Computed properties of ScBAs2 (Amm2)

This crystal was derived from AlBN2 (Amm2; itself made from BN by substitution) by replacing Al by Sc, then replacing N by As.

Structure relaxed by PBEsol in the program VASP. Also run on that structure: r2SCAN (VASP). Relaxed separately: the machine-learned potential SevenNet-0.

Computing times, on virtual CPUs of a shared server
Method | k-points | One run
PBEsol (VASP) | 2×8×8 | 3.4 min on 4 CPUs
r2SCAN (VASP) | 2×8×8 | 12 min on 6 CPUs
SevenNet-0 | n/a | under 1 s on 1 CPU
One run is the wall time to compute the 16-atom cell from scratch, at fixed geometry with those k-points, plus any analysis of its bands, orbitals and charges, which differs between methods.

A machine-learned potential finds that this structure, once disturbed, distorts and gains at least 144 meV per atom. The density of states is a broadened average over interpolated bands, and can be 20% or more from the value at the Fermi level itself.

The crystal is orthorhombic (Amm2). Its primitive cell in fractional coordinates:
a, b, c = 17.756, 3.953, 3.953 Å; α, β, γ = 89.97°, 90°, 90°
B 0.5 0.5459 0.5459
B 0.1014 0.0071 0.0071
B 0 0.4976 0.4976
B 0.8986 0.0071 0.0071
As 0.5 0.9122 0.9122
As 0.3932 0.3929 0.3929
As 0.2104 0.8846 0.8846
As 0.101 0.3609 0.3609
As 0 0.846 0.846
As 0.899 0.3609 0.3609
As 0.7896 0.8846 0.8846
As 0.6068 0.3929 0.3929
Sc 0.3574 0.8927 0.8927
Sc 0.2463 0.3942 0.3942
Sc 0.7537 0.3942 0.3942
Sc 0.6426 0.8927 0.8927

At 0 K, SevenNet-0 finds it unstable, with imaginary vibration at the zone centre (down to 270i cm⁻¹).

Method | Formation energy (eV/atom) | Volume per atom (Å³) | Density of states within 0.4 eV of E_F (states/eV per atom)
PBEsol | −0.222 | 17.34 | 0.25
SevenNet-0 | −0.312 | 18.23 | n/a
r2SCAN | n/a | n/a | 0.21

It has no band gap in PBEsol, and the states at the Fermi level are mainly Sc d and As p.